Relaxed structures: Zn2SnGeO6

In Zn2SnGeO6, every Zn atom was replaced by Mg, Cu or Cd. Each began in the structure of Zn2SnGeO6, and the atoms and the lattice relaxed within its symmetry.

Cu2SnGeO6 (R3), spin-polarized, relaxed in PBEsol (VASP):
{"group": "R3", "cell": {"a": 5.117, "c": 13.671}, "sites": [["Cu", "3a", 0, 0, 0.2979], ["Cu", "3a", 0, 0, 0.791], ["Ge", "3a", 0, 0, 0.9989], ["O", "9b", 0.0003, 0.2908, 0.904], ["O", "9b", 0.0349, 0.6948, 0.0646], ["Sn", "3a", 0, 0, 0.5035]]}

Cd2SnGeO6 (R3), held on the lattice of Zn2SnGeO6, relaxed in PBEsol (VASP):
{"group": "R3", "cell": {"a": 5.161, "c": 13.583}, "sites": [["Cd", "3a", 0, 0, 0.2376], ["Cd", "3a", 0, 0, 0.7345], ["Ge", "3a", 0, 0, 0.0004], ["O", "9b", 0.0214, 0.4166, 0.7518], ["O", "9b", 0.077, 0.7364, 0.5918], ["Sn", "3a", 0, 0, 0.4996]]}
